Relaxed structures: ZrSnS2Se2

In ZrSnS2Se2, one S atom in 8 (next to 3 Sn) was replaced by N, As or Br. All runs used one cell of 24 atoms, in which the atoms and the lattice relaxed.

ZrSnS2Se2 (P3m1), relaxed in PBE+D3(BJ) (VASP):
{"group": "P3m1", "cell": {"a": 3.726, "c": 11.863}, "sites": [["S", "1b", "1/3", "2/3", 0.2439], ["S", "1c", "2/3", "1/3", 0.0017], ["Se", "1a", 0, 0, 0.7477], ["Se", "1c", "2/3", "1/3", 0.5041], ["Sn", "1a", 0, 0, 0.3673], ["Zr", "1b", "1/3", "2/3", 0.8853]]}

N substituting for S (next to 3 Sn) in ZrSnS2Se2 (P3m1), 1 in 8, spin-polarized, relaxed in PBE+D3(BJ) (VASP):
{"group": "P3m1", "cell": {"a": 7.362, "c": 11.772}, "sites": [["N", "1a", 0, 0, 0.7163], ["S", "1c", "2/3", "1/3", 0.9953], ["S", "3d", 0.0077, 0.5039, 0.7608], ["S", "3d", 0.166, 0.3319, 0.9957], ["Se", "1b", "1/3", "2/3", 0.2545], ["Se", "1c", "2/3", "1/3", 0.5073], ["Se", "3d", 0.1674, 0.3348, 0.4909], ["Se", "3d", 0.3344, 0.1672, 0.2555], ["Sn", "1b", "1/3", "2/3", 0.63], ["Sn", "3d", 0.3138, 0.1569, 0.6432], ["Zr", "1a", 0, 0, 0.115], ["Zr", "3d", 0.5, 0.0001, 0.1144]]}

As substituting for S (next to 3 Sn) in ZrSnS2Se2 (P3m1), 1 in 8, spin-polarized, relaxed in PBE+D3(BJ) (VASP):
{"group": "P3m1", "cell": {"a": 7.453, "c": 11.872}, "sites": [["As", "1a", 0, 0, 0.7741], ["S", "1c", "2/3", "1/3", 0.9969], ["S", "3d", 0.0022, 0.5011, 0.7554], ["S", "3d", 0.166, 0.332, 0.9983], ["Se", "1b", "1/3", "2/3", 0.2508], ["Se", "1c", "2/3", "1/3", 0.4985], ["Se", "3d", 0.1691, 0.3383, 0.4909], ["Se", "3d", 0.3347, 0.1674, 0.2523], ["Sn", "1b", "1/3", "2/3", 0.6322], ["Sn", "3d", 0.3289, 0.1644, 0.6329], ["Zr", "1a", 0, 0, 0.1173], ["Zr", "3d", 0.0001, 0.5, 0.1136]]}

Br substituting for S (next to 3 Sn) in ZrSnS2Se2 (P3m1), 1 in 8, spin-polarized, relaxed in PBE+D3(BJ) (VASP):
{"group": "P3m1", "cell": {"a": 7.491, "c": 12.0}, "sites": [["Br", "1a", 0, 0, 0.7722], ["S", "1c", "2/3", "1/3", 0.0026], ["S", "3d", 0.1673, 0.3345, 0.0029], ["S", "3d", 0.5027, 0.0053, 0.7523], ["Se", "1b", "1/3", "2/3", 0.2542], ["Se", "1c", "2/3", "1/3", 0.483], ["Se", "3d", 0.1667, 0.3333, 0.4965], ["Se", "3d", 0.3324, 0.1662, 0.2528], ["Sn", "1b", "1/3", "2/3", 0.6344], ["Sn", "3d", 0.3482, 0.1741, 0.6234], ["Zr", "1a", 0, 0, 0.1174], ["Zr", "3d", 0.5001, 0.0002, 0.1175]]}
